Computed properties of Ba3SrHf2Se8 (C2)

This crystal was derived from Sr2SnS4 (Ama2) by replacing 75% of the Sr by Ba in an ordered pattern, then replacing Sn by Hf, then replacing S by Se.

How was it computed?
The geometry is from r2SCAN (our DFT code, 500 eV cutoff) under symmetry constraints. Single-point runs followed with the hybrid HSE06 (VASP). Values from PBEsol (our DFT code) follow a separate relaxation.

Computing times, on virtual CPUs of a shared AMD EPYC server
Method | k-points | One run
r2SCAN (our DFT code) | 3×4×4 | 1.7 min on 2 CPUs
PBEsol (our DFT code) | 3×4×4 | 89 s on 1 CPU
TPSS (VASP) | 3×4×4 | not given
MVS (VASP) | 3×4×4 | not given
ωB97X (VASP) | 2×2×2 | not given
HSE06 (VASP) | 2×2×2 | not given
One run is the wall time to compute the 14-atom cell from scratch, at fixed geometry with those k-points, plus any analysis of its bands, orbitals and charges, which differs between methods.

What does the calculation predict?
Band gap (eV): r2SCAN gives 2.88, HSE06 gives 3.38, PBEsol gives 2.39
Formation energy (eV/atom): r2SCAN gives −1.962, PBEsol gives −1.664
Volume per atom (Å³): r2SCAN gives 33.93, PBEsol gives 32.28
Mean static permittivity: r2SCAN gives 10.1, PBEsol gives 10.8
Bulk modulus (GPa): PBEsol gives 28

In r2SCAN the valence edge is mainly Se p. ωB97X typically makes a semiconductor's gap 4.2 eV too wide. The hybrid ωB97X in the program VASP disagrees on the band gap, giving 7.86 eV.

What is known of its stability?
At 0 K, r2SCAN finds no imaginary vibration at the zone centre.

Where are the atoms?
The crystal is monoclinic (C2). Its primitive cell in extended XYZ format, in Å:
14
Lattice="10.3719 -0.1501 0 -0.0773 5.6774 4.0343 0.0773 -5.6774 4.0343" pbc="T T T"
Se 2.448 0.791 6.647
Se 7.924 -0.941 6.647
Se 2.579 -0.787 2.016
Se 7.793 0.637 2.016
Se 0.613 -2.663 5.25
Se 9.759 2.513 5.25
Se 4.619 -2.627 5.235
Se 5.752 2.477 5.235
Sr 0 0 0.303
Ba 5.186 -0.075 0.024
Ba 2.529 2.07 3.718
Ba 7.843 -2.22 3.718
Hf 2.599 -2.643 3.744
Hf 7.773 2.493 3.744